Relaxed structures: SnGe7

In SnGe7, one Ge atom in 28 (site 1 of 3) was replaced by As or In. All runs used one cell of 32 atoms, in which the atoms and the lattice relaxed.

SnGe7 (R3), relaxed in HSE06 (our DFT code):
{"group": "R3", "cell": {"a": 10.101, "c": 6.059}, "sites": [["Ge", "3a", 0, 0, 0.2736], ["Ge", "9b", 0.0383, 0.7606, 0.7751], ["Ge", "9b", 0.0984, 0.4021, 0.8969], ["Sn", "3a", 0, 0, 0.7102]]}

As substituting for Ge (site 1 of 3) in SnGe7 (R3), 1 in 28, relaxed in r2SCAN (our DFT code):
32
Lattice="0.0084 -5.8798 7.9899 -5.0869 2.9413 7.9854 -5.1022 -2.9404 -7.9959" pbc="T T T"
Ge -5.094 -2.947 -6.269
Sn -5.129 -2.878 -3.589
Ge -6.136 -5.266 -0.596
Ge -2.571 -2.664 -0.585
Ge -6.618 -0.885 -0.597
Ge -5.107 -2.934 -0.421
Ge -6.567 -6.766 1.4
Ge -1.045 -2.312 1.404
Ge -7.669 0.265 1.382
Sn -5.061 -2.927 2.318
Ge -3.431 -5.024 2.616
Ge -7.694 -3.351 2.596
Ge -4.099 -0.453 2.62
Ge -7.64 -5.662 3.4
Ge -1.473 -3.795 3.392
Ge -6.169 0.61 3.372
Ge -4.05 -6.314 4.635
As -8.575 -2.118 4.617
Ge -2.664 -0.373 4.638
Ge -6.143 -5.292 5.399
Ge -2.539 -2.694 5.397
Ge -6.592 -0.87 5.394
Ge -5.091 -2.956 5.481
Ge -2.611 -6.223 6.637
Ge -3.482 0.837 6.628
Ge -9.179 -3.446 6.653
Sn -5.065 -2.939 8.188
Ge -3.443 -5.018 8.618
Ge -7.678 -3.293 8.613
Ge -4.105 -0.479 8.62
Ge -5.09 -2.942 11.527
Sn -5.08 -2.953 14.185

As substituting for Ge (site 1 of 3) in SnGe7 (R3), 1 in 28, relaxed in PBEsol (our DFT code):
32
Lattice="0.008 -5.8565 7.9103 -5.068 2.9251 7.9027 -5.0928 -2.9302 -7.9169" pbc="T T T"
Ge -5.082 -2.933 -6.173
Sn -5.125 -2.873 -3.467
Ge -6.133 -5.224 -0.551
Ge -6.587 -0.891 -0.557
Ge -5.089 -2.923 -0.469
Ge -2.574 -2.669 -0.546
Ge -6.502 -6.73 1.421
Ge -1.084 -2.258 1.429
Ge -7.662 0.228 1.397
Sn -5.057 -2.916 2.35
Ge -3.369 -4.976 2.563
Ge -7.686 -3.407 2.559
Ge -4.133 -0.419 2.569
Ge -7.619 -5.727 3.424
Ge -1.411 -3.743 3.41
Ge -6.215 0.633 3.389
As -8.532 -2.114 4.546
Ge -4.036 -6.278 4.551
Ge -2.676 -0.4 4.563
Ge -5.074 -2.953 5.324
Ge -6.134 -5.263 5.389
Ge -2.542 -2.722 5.398
Ge -6.547 -0.873 5.384
Ge -2.591 -6.204 6.539
Ge -3.469 0.84 6.536
Ge -9.168 -3.439 6.552
Sn -5.043 -2.926 8.1
Ge -3.394 -4.976 8.51
Ge -7.649 -3.309 8.49
Ge -4.129 -0.455 8.521
Ge -5.072 -2.939 11.235
Sn -5.06 -2.944 13.949

As substituting for Ge (site 1 of 3) in SnGe7 (R3), 1 in 28, relaxed in HSE06 (our DFT code):
32
Lattice="0.0064 -5.8567 8.027 -5.0671 2.9295 8.0235 -5.082 -2.9307 -8.033" pbc="T T T"
Ge -5.075 -2.938 -6.33
Sn -5.108 -2.871 -3.664
Ge -6.123 -5.24 -0.608
Ge -2.562 -2.666 -0.6
Ge -6.582 -0.874 -0.608
Ge -5.09 -2.922 -0.411
Ge -6.54 -6.73 1.399
Ge -1.052 -2.308 1.403
Ge -7.632 0.261 1.382
Sn -5.042 -2.916 2.291
Ge -3.432 -5.009 2.64
Ge -7.663 -3.33 2.626
Ge -4.071 -0.462 2.643
Ge -7.617 -5.647 3.414
Ge -1.465 -3.783 3.403
Ge -6.14 0.61 3.382
As -8.551 -2.11 4.647
Ge -4.031 -6.3 4.666
Ge -2.649 -0.371 4.672
Ge -6.127 -5.271 5.415
Ge -2.531 -2.698 5.414
Ge -6.564 -0.862 5.407
Ge -5.075 -2.945 5.53
Ge -2.607 -6.193 6.679
Ge -9.137 -3.429 6.694
Ge -3.469 0.827 6.673
Sn -5.045 -2.926 8.211
Ge -3.442 -5.001 8.671
Ge -7.647 -3.266 8.666
Ge -4.079 -0.483 8.676
Ge -5.073 -2.932 11.622
Sn -5.06 -2.941 14.276

As substituting for Ge (site 1 of 3) in SnGe7 (R3), 1 in 28, relaxed in LDA (CP2K):
32
Lattice="0.0077 -5.7799 7.8508 -5.0005 2.8895 7.8454 -5.0159 -2.8894 -7.8555" pbc="T T T"
Ge -5.008 -2.895 -6.195
Sn -5.043 -2.831 -3.539
Ge -6.056 -5.156 -0.564
Ge -2.529 -2.64 -0.558
Ge -6.488 -0.864 -0.568
Ge -5.018 -2.882 -0.439
Ge -6.437 -6.64 1.391
Ge -1.047 -2.259 1.397
Ge -7.54 0.245 1.372
Sn -4.977 -2.878 2.276
Ge -7.561 -3.322 2.541
Ge -3.355 -4.925 2.566
Ge -4.045 -0.439 2.564
Ge -6.089 0.613 3.336
Ge -7.512 -5.604 3.368
Ge -1.418 -3.714 3.36
Ge -3.986 -6.204 4.543
As -8.425 -2.079 4.525
Ge -2.621 -0.377 4.543
Ge -6.053 -5.191 5.326
Ge -2.502 -2.67 5.325
Ge -6.456 -0.847 5.322
Ge -5.006 -2.907 5.361
Ge -2.566 -6.125 6.511
Ge -9.039 -3.383 6.533
Ge -3.416 0.824 6.503
Sn -4.979 -2.891 8.05
Ge -3.377 -4.926 8.459
Ge -7.546 -3.24 8.453
Ge -4.045 -0.469 8.462
Ge -5.004 -2.896 11.291
Sn -4.995 -2.905 13.937

In substituting for Ge (site 1 of 3) in SnGe7 (R3), 1 in 28, relaxed in r2SCAN (our DFT code):
32
Lattice="-0.0153 -5.8813 8.1294 -5.1023 2.9526 8.1484 -5.0022 -2.9125 -8.0986" pbc="T T T"
Ge -5.023 -2.93 -6.337
Sn -5.022 -2.831 -3.654
Ge -6.055 -5.29 -0.58
Ge -2.522 -2.657 -0.595
Ge -6.691 -0.909 -0.64
Ge -5.073 -2.935 -0.464
Ge -0.993 -2.348 1.425
Ge -6.538 -6.756 1.456
Ge -7.623 0.248 1.463
Sn -5.007 -2.941 2.205
Ge -7.59 -3.27 2.601
Ge -3.413 -5.008 2.729
Ge -4.076 -0.491 2.685
Ge -7.58 -5.559 3.437
Ge -1.437 -3.784 3.472
Ge -6.098 0.636 3.459
Ge -2.627 -0.322 4.685
Ge -4.081 -6.264 4.757
In -8.38 -2.061 4.771
Ge -6.163 -5.24 5.501
Ge -2.535 -2.646 5.468
Ge -6.22 -0.61 5.647
Ge -5.099 -2.909 5.705
Ge -3.705 0.713 6.67
Ge -2.65 -6.212 6.774
Ge -9.078 -3.422 6.893
Sn -5.12 -2.953 8.362
Ge -3.517 -5.053 8.79
Ge -4.082 -0.537 8.771
Ge -7.703 -3.303 8.905
Ge -5.083 -2.915 11.924
Sn -5.131 -2.9 14.586

In substituting for Ge (site 1 of 3) in SnGe7 (R3), 1 in 28, relaxed in PBEsol (our DFT code):
32
Lattice="-0.0108 -5.8532 8.0592 -5.0783 2.952 8.0851 -4.976 -2.9054 -8.0363" pbc="T T T"
Ge -5.008 -2.929 -6.295
Sn -4.968 -2.795 -3.563
Ge -5.081 -2.917 -0.556
Ge -6.692 -0.912 -0.611
Ge -6.067 -5.252 -0.541
Ge -2.533 -2.733 -0.541
Ge -0.983 -2.342 1.43
Ge -6.503 -6.739 1.461
Ge -7.608 0.244 1.463
Sn -4.942 -2.92 2.182
Ge -7.516 -3.286 2.546
Ge -3.32 -4.952 2.707
Ge -4.099 -0.45 2.657
Ge -7.549 -5.576 3.432
Ge -1.334 -3.734 3.493
Ge -6.139 0.675 3.462
Ge -2.599 -0.332 4.616
Ge -4.061 -6.18 4.72
In -8.293 -2.031 4.685
Ge -5.103 -2.886 5.437
Ge -2.527 -2.668 5.446
Ge -6.185 -5.205 5.5
Ge -6.087 -0.528 5.67
Ge -3.743 0.673 6.575
Ge -2.633 -6.237 6.73
Ge -9.028 -3.34 6.829
Sn -5.088 -2.948 8.151
Ge -3.516 -5.028 8.69
Ge -4.053 -0.56 8.681
Ge -7.635 -3.263 8.824
Ge -5.055 -2.902 11.882
Sn -5.092 -2.851 14.57

In substituting for Ge (site 1 of 3) in SnGe7 (R3), 1 in 28, relaxed in HSE06 (our DFT code):
32
Lattice="-0.0126 -5.8685 8.1324 -5.088 2.9442 8.1485 -4.9938 -2.9044 -8.102" pbc="T T T"
Ge -5.02 -2.922 -6.343
Sn -5.01 -2.82 -3.673
Ge -6.046 -5.277 -0.586
Ge -2.524 -2.671 -0.604
Ge -6.666 -0.902 -0.646
Ge -5.067 -2.929 -0.457
Ge -6.517 -6.737 1.45
Ge -1.001 -2.341 1.418
Ge -7.609 0.231 1.459
Sn -4.99 -2.934 2.205
Ge -7.567 -3.249 2.604
Ge -3.408 -4.998 2.733
Ge -4.067 -0.491 2.689
Ge -7.561 -5.547 3.428
Ge -1.427 -3.773 3.471
Ge -6.098 0.631 3.46
Ge -2.618 -0.316 4.688
Ge -4.074 -6.248 4.761
In -8.359 -2.049 4.777
Ge -6.157 -5.221 5.498
Ge -2.531 -2.643 5.466
Ge -5.091 -2.902 5.714
Ge -6.172 -0.597 5.658
Ge -3.692 0.715 6.674
Ge -2.641 -6.208 6.777
Ge -9.049 -3.42 6.893
Sn -5.106 -2.948 8.373
Ge -3.51 -5.046 8.791
Ge -4.067 -0.536 8.774
Ge -7.683 -3.302 8.913
Ge -5.07 -2.914 11.917
Sn -5.115 -2.897 14.58

In substituting for Ge (site 1 of 3) in SnGe7 (R3), 1 in 28, relaxed in LDA (CP2K):
32
Lattice="-0.0135 -5.7791 7.9975 -5.014 2.9039 8.0172 -4.9124 -2.8609 -7.9674" pbc="T T T"
Ge -4.939 -2.881 -6.249
Sn -4.921 -2.766 -3.593
Ge -5.968 -5.189 -0.559
Ge -2.492 -2.653 -0.571
Ge -6.575 -0.892 -0.619
Ge -4.999 -2.882 -0.473
Ge -6.415 -6.635 1.438
Ge -0.986 -2.307 1.407
Ge -7.498 0.226 1.443
Sn -4.9 -2.886 2.173
Ge -7.437 -3.211 2.552
Ge -4.016 -0.471 2.642
Ge -3.327 -4.909 2.689
Ge -7.449 -5.479 3.39
Ge -1.372 -3.699 3.436
Ge -6.029 0.634 3.415
Ge -2.57 -0.316 4.601
Ge -4.01 -6.134 4.684
In -8.224 -2.01 4.683
Ge -6.084 -5.147 5.431
Ge -2.495 -2.619 5.39
Ge -5.027 -2.861 5.548
Ge -6.053 -0.559 5.59
Ge -3.665 0.688 6.548
Ge -2.597 -6.123 6.668
Ge -8.91 -3.342 6.784
Sn -5.027 -2.904 8.189
Ge -3.463 -4.967 8.638
Ge -4.004 -0.535 8.624
Ge -7.555 -3.242 8.766
Ge -4.997 -2.87 11.731
Sn -5.036 -2.836 14.364
